Relaxed structures: B4NPAs2

In B4NPAs2, every B atom was replaced by Al or Ga. Each began in the structure of B4NPAs2, and the atoms and the lattice relaxed within its symmetry.

Ga4NPAs2 (Pmm2), unstable to distortion according to a learned potential, relaxed in PBE+D3(BJ) (VASP):
{"group": "Pmm2", "cell": {"a": 3.812, "b": 6.64, "c": 6.754}, "sites": [["As", "1a", 0, 0, 0.6586], ["As", "1d", 0.5, 0.5, 0.8429], ["Ga", "1a", 0, 0, 0.995], ["Ga", "1b", 0, 0.5, 0.0617], ["Ga", "1c", 0.5, 0, 0.4811], ["Ga", "1d", 0.5, 0.5, 0.4595], ["N", "1b", 0, 0.5, 0.343], ["P", "1c", 0.5, 0, 0.1582]]}
